Relaxed structures: NaBaP

Films of NaBaP with (10-10) faces were cut to different thicknesses. Each has the bulk's composition, and bare surfaces. The in-plane lattice was held at the bulk's, and all atoms relaxed.

The (10-10) surface of NaBaP (P-62m), 6.8 Å film, relaxed in PBEsol:
9
Lattice="7.853 0 0 0 4.63 0 0 0 18.616" pbc="T T F"
Ba 5.943 2.315 6.491
P 7.702 0 7.187
Na 2.752 0 7.635
Na 5.707 0 9.308
Ba 0.713 2.315 9.308
P 3.977 2.315 9.308
Na 2.752 0 10.981
P 7.702 0 11.429
Ba 5.943 2.315 12.125

The (10-10) surface of NaBaP (P-62m), 13.6 Å film, relaxed in PBEsol:
18
Lattice="7.853 0 0 0 4.63 0 0 0 25.4174" pbc="T T F"
Ba 5.95 2.315 6.497
P 7.704 0 7.244
Na 2.737 0 7.585
P 3.959 2.315 9.158
Na 5.754 0 9.317
Ba 0.708 2.315 9.353
Na 2.97 0 10.925
P 0.013 0 11.638
Ba 5.545 2.315 12.07
Ba 1.618 2.315 13.347
P 3.939 0 13.78
Na 6.897 0 14.492
Na 1.827 0 16.1
Ba 4.634 2.315 16.065
P 0.033 2.315 16.259
Na 6.663 0 17.833
P 3.777 0 18.173
Ba 2.023 2.315 18.921

The (10-10) surface of NaBaP (P-62m), 20.4 Å film, relaxed in PBEsol:
27
Lattice="7.853 0 0 0 4.63 0 0 0 32.2189" pbc="T T F"
Ba 5.94 2.315 6.497
P 7.697 0 7.235
Na 2.735 0 7.593
P 3.957 2.315 9.178
Na 5.757 0 9.323
Ba 0.703 2.315 9.344
Na 2.975 0 10.929
P 0.005 0 11.616
Ba 5.554 2.315 12.098
Ba 1.619 2.315 13.319
P 3.938 0 13.831
Na 6.902 0 14.461
Na 1.905 0 16.109
P 0.001 2.315 16.109
Ba 4.618 2.315 16.109
Na 6.902 0 17.758
P 3.938 0 18.387
Ba 1.619 2.315 18.9
Ba 5.554 2.315 20.121
P 0.005 0 20.603
Na 2.975 0 21.29
Na 5.757 0 22.896
Ba 0.703 2.315 22.875
P 3.957 2.315 23.041
Na 2.735 0 24.626
P 7.697 0 24.984
Ba 5.94 2.315 25.722
